Relaxed structures: Zr3SnS8

Sheets with different numbers of (0001) layers were taken from layered Zr3SnS8, stacked as in the bulk. Each sheet stands free in vacuum, and its atoms and in-plane lattice relaxed.

Zr3SnS8 (P-3m1), relaxed in PBE+D3(BJ):
{"group": "P-3m1", "cell": {"a": 7.316, "c": 5.726}, "sites": [["S", "2d", "1/3", "2/3", 0.2542], ["S", "6i", 0.1681, 0.3362, 0.7437], ["Sn", "1a", 0, 0, 0], ["Zr", "3e", 0, 0.5, 0]]}

Zr3SnS8 (P-3m1), relaxed in r2SCAN+rVV10:
{"group": "P-3m1", "cell": {"a": 7.362, "c": 5.886}, "sites": [["S", "2d", "1/3", "2/3", 0.2447], ["S", "6i", 0.1667, 0.3334, 0.7531], ["Sn", "1a", 0, 0, 0], ["Zr", "3e", 0, 0.5, 0]]}

A sheet of Zr3SnS8 (P-3m1), 1 layer, relaxed in PBE+D3(BJ):
12
Lattice="7.3215 0 0 -3.6607 6.3406 0 0 0 15.9356" pbc="T T F"
S 1.841 1.063 6.491
S 5.481 1.063 6.491
S 0 4.227 6.519
S 3.661 4.215 6.491
Sn 0 0 7.968
Zr 3.661 0 7.968
Zr -1.83 3.17 7.968
Zr 1.83 3.17 7.968
S 0 2.126 9.444
S 3.661 2.114 9.417
S -1.82 5.278 9.444
S 1.82 5.278 9.444

A sheet of Zr3SnS8 (P-3m1), 2 layers, relaxed in PBE+D3(BJ):
24
Lattice="7.314 0 0 -3.657 6.3341 0 0 0 21.6623" pbc="T T F"
S 1.843 1.064 6.465
S 5.471 1.064 6.465
S 0 4.223 6.493
S 3.657 4.206 6.465
Sn 0 0 7.931
Zr -1.827 3.168 7.947
Zr 1.827 3.168 7.947
Zr 0 6.332 7.947
S 0 2.123 9.414
S 3.657 2.111 9.4
S -1.818 5.273 9.414
S 1.818 5.273 9.414
S 1.839 1.062 12.248
S 5.475 1.062 12.248
S 3.657 4.211 12.248
S 0 4.223 12.262
Sn 0 0 13.731
Zr 3.657 0.002 13.715
Zr 1.83 3.166 13.715
Zr 5.484 3.166 13.715
S 0 2.128 15.197
S 3.657 2.111 15.169
S -1.814 5.27 15.197
S 1.814 5.27 15.197

A sheet of Zr3SnS8 (P-3m1), 3 layers, relaxed in PBE+D3(BJ):
36
Lattice="7.3165 0 0 -3.6582 6.3362 0 0 0 27.3889" pbc="T T F"
S 1.839 1.062 6.473
S 5.478 1.062 6.473
S 0 4.224 6.495
S 3.658 4.213 6.473
Zr 3.658 0 7.945
Zr -1.829 3.168 7.945
Zr 1.829 3.168 7.945
Sn 0 0 7.952
S 0 2.13 9.42
S 3.658 2.112 9.4
S -1.814 5.271 9.42
S 1.814 5.271 9.42
S 1.844 1.064 12.226
S 5.473 1.064 12.226
S 0 4.224 12.239
S 3.658 4.207 12.226
Sn 0 0 13.694
Zr 3.658 0 13.694
Zr -1.829 3.168 13.694
Zr 1.829 3.168 13.694
S 3.658 2.112 15.15
S 0 2.129 15.163
S -1.815 5.272 15.163
S 1.815 5.272 15.163
S 1.845 1.065 17.969
S 5.472 1.065 17.969
S 0 4.224 17.989
S 3.658 4.206 17.969
Sn 0 0 19.437
Zr 3.658 0 19.444
Zr -1.83 3.168 19.444
Zr 1.83 3.168 19.444
S 0 2.123 20.916
S 3.658 2.112 20.894
S -1.819 5.275 20.916
S 1.819 5.275 20.916

A sheet of Zr3SnS8 (P-3m1), 3 layers, relaxed in r2SCAN+rVV10:
36
Lattice="7.3599 0 0 -3.6799 6.3738 0 0 0 27.3889" pbc="T T F"
S 1.841 1.063 6.326
S 5.519 1.063 6.326
S 3.68 4.248 6.326
S 0 4.249 6.353
Sn 0 0 7.77
Zr -1.838 3.188 7.788
Zr 1.838 3.188 7.788
Zr 0 6.372 7.788
S 0 2.119 9.237
S 3.68 2.125 9.226
S -1.845 5.314 9.237
S 1.845 5.314 9.237
S 1.839 1.062 12.24
S 5.52 1.062 12.24
S 3.68 4.25 12.24
S 0 4.249 12.254
Sn 0 0 13.694
Zr 3.68 0 13.694
Zr -1.84 3.187 13.694
Zr 1.84 3.187 13.694
S 0 2.124 15.149
S 3.68 2.125 15.135
S -1.84 5.312 15.149
S 1.84 5.312 15.149
S 1.835 1.06 18.152
S 5.525 1.06 18.152
S 0 4.249 18.163
S 3.68 4.255 18.152
Sn 0 0 19.619
Zr 3.68 0.002 19.6
Zr 1.842 3.186 19.6
Zr 5.518 3.186 19.6
S 3.68 2.125 21.036
S 0 2.126 21.063
S -1.839 5.311 21.063
S 1.839 5.311 21.063
